Relaxed structures: MnFeNi2

The amount of Cu in MnFeNi2 was varied, by putting it in place of one Mn atom in cells of 32 and 20 atoms. In each cell the atoms and the lattice relaxed.

MnFeNi2 (I-4m2), spin-polarized, relaxed in LDA (VASP):
{"group": "I-4m2", "cell": {"a": 3.424, "c": 6.761}, "sites": [["Fe", "2a", 0, 0, 0], ["Mn", "2c", 0, 0.5, 0.25], ["Ni", "2b", 0, 0, 0.5], ["Ni", "2d", 0, 0.5, 0.75]]}
